Relaxed structures: Ta2Mn

In Ta2Mn, every Ta atom was replaced by V, Nb or Hf. Each began in the structure of Ta2Mn, and the atoms and the lattice relaxed within its symmetry.

Ta2Mn (I4/mmm), relaxed in mBEEF (VASP):
{"group": "I4/mmm", "cell": {"a": 3.052, "c": 9.698}, "sites": [["Mn", "2a", 0, 0, 0], ["Ta", "4e", 0, 0, 0.3453]]}

Ta2Mn (I4/mmm), relaxed in HSE03+SOC (our DFT code):
{"group": "I4/mmm", "cell": {"a": 3.088, "c": 9.774}, "sites": [["Mn", "2a", 0, 0, 0], ["Ta", "4e", 0, 0, 0.3464]]}

V2Mn (I4/mmm), relaxed in mBEEF (VASP):
{"group": "I4/mmm", "cell": {"a": 2.874, "c": 8.746}, "sites": [["Mn", "2a", 0, 0, 0], ["V", "4e", 0, 0, 0.3399]]}

V2Mn (I4/mmm), relaxed in r2SCAN+rVV10 (our DFT code):
{"group": "I4/mmm", "cell": {"a": 2.868, "c": 8.785}, "sites": [["Mn", "2a", 0, 0, 0], ["V", "4e", 0, 0, 0.3399]]}

V2Mn (I4/mmm), relaxed in HSE06 (our DFT code):
{"group": "I4/mmm", "cell": {"a": 2.855, "c": 8.799}, "sites": [["Mn", "2a", 0, 0, 0], ["V", "4e", 0, 0, 0.3413]]}

Nb2Mn (I4/mmm), relaxed in mBEEF (VASP):
{"group": "I4/mmm", "cell": {"a": 3.076, "c": 9.715}, "sites": [["Mn", "2a", 0, 0, 0], ["Nb", "4e", 0, 0, 0.3452]]}

Nb2Mn (I4/mmm), relaxed in r2SCAN+rVV10 (our DFT code):
{"group": "I4/mmm", "cell": {"a": 3.099, "c": 9.664}, "sites": [["Mn", "2a", 0, 0, 0], ["Nb", "4e", 0, 0, 0.3445]]}

Hf2Mn (I4/mmm), relaxed in mBEEF (VASP):
{"group": "I4/mmm", "cell": {"a": 3.158, "c": 10.401}, "sites": [["Hf", "4e", 0, 0, 0.3551], ["Mn", "2a", 0, 0, 0]]}

Hf2Mn (I4/mmm), relaxed in r2SCAN+rVV10 (our DFT code):
{"group": "I4/mmm", "cell": {"a": 3.191, "c": 10.373}, "sites": [["Hf", "4e", 0, 0, 0.3551], ["Mn", "2a", 0, 0, 0]]}

Hf2Mn (I4/mmm), relaxed in HSE03+SOC (our DFT code):
{"group": "I4/mmm", "cell": {"a": 3.211, "c": 10.528}, "sites": [["Hf", "4e", 0, 0, 0.3567], ["Mn", "2a", 0, 0, 0]]}

Hf2Mn (I4/mmm), held on the lattice of Ta2Mn, relaxed in mBEEF (VASP):
{"group": "I4/mmm", "cell": {"a": 3.052, "c": 9.698}, "sites": [["Hf", "4e", 0, 0, 0.351], ["Mn", "2a", 0, 0, 0]]}

Hf2Mn (I4/mmm), held on the lattice of Ta2Mn, relaxed in r2SCAN+rVV10 (our DFT code):
{"group": "I4/mmm", "cell": {"a": 3.083, "c": 9.699}, "sites": [["Hf", "4e", 0, 0, 0.3511], ["Mn", "2a", 0, 0, 0]]}
